Crystal record: Ge3Si4C3 (Cm)

Ge3Si4C3 was modelled from Sn3Si4C3 (Cm; itself made from Si by substitution) by replacing Sn by Ge.

The geometry is from r2SCAN (our DFT code, 500 eV cutoff) under symmetry constraints. Values from PBEsol (our DFT code) and the machine-learned potential PET-MAD-S 1.6 follow a separate relaxation.

Computing times, on virtual CPUs of a shared AMD EPYC server
Method | k-points | One run
r2SCAN (our DFT code) | 9×6×9 | 1.9 min on 1 CPU
r2SCAN (VASP) | 9×6×9 | not given
PBEsol (our DFT code) | 9×6×9 | 86 s on 1 CPU
OFR2 (VASP) | 9×6×9 | not given
LAK (VASP) | 9×6×9 | not given
HSE06 (our DFT code) | 9×6×9 | 90 s on 8 CPUs
HSE12 (our DFT code) | 9×6×9 | 89 s on 8 CPUs
PET-MAD-S 1.6 | n/a | under 1 s on 1 CPU
One run is the wall time to compute the 10-atom cell from scratch, at fixed geometry with those k-points, plus any analysis of its bands, orbitals and charges, which differs between methods.

The formation energy's elemental references include diamond-cubic C. The density of states is a broadened average over interpolated bands, and can be 20% or more from the value at the Fermi level itself.

data_Ge3Si4C3
_symmetry_space_group_name_H-M 'Cm'
_symmetry_Int_Tables_number 8
_cell_length_a 18.372
_cell_length_b 3.35
_cell_length_c 4.805
_cell_angle_alpha 90
_cell_angle_beta 105.02
_cell_angle_gamma 90
loop_
_atom_site_label
_atom_site_fract_x
_atom_site_fract_y
_atom_site_fract_z
C1 0.4991 0 0.7738
C2 0.9138 0 0.1606
C3 0.0831 0 0.3271
Si1 0.4152 0 0.9452
Si2 0.3081 0 0.5597
Si3 0.8208 0 0.263
Si4 0.5817 0 0.112
Ge1 0.9991 0 0.527
Ge2 0.6953 0 0.9673
Ge3 0.1837 0 0.6143

Formation energy (eV/atom): r2SCAN gives 0.233, PBEsol gives 0.234, PET-MAD-S 1.6 gives 0.237
Volume per atom (Å³): r2SCAN gives 14.28, PBEsol gives 14.12, PET-MAD-S 1.6 gives 14.19
Bulk modulus (GPa): PET-MAD-S 1.6 gives 133
Density of states within 0.4 eV of E_F (states/eV per atom): r2SCAN gives 0.09, PBEsol gives 0.13

It has no band gap in r2SCAN, and the states at the Fermi level are mainly Ge p and Si p. It has none in HSE06 or HSE12 either.

At 0 K, PET-MAD-S 1.6 finds no imaginary vibration in a supercell of 80 atoms. In r2SCAN it is unstable against its elements.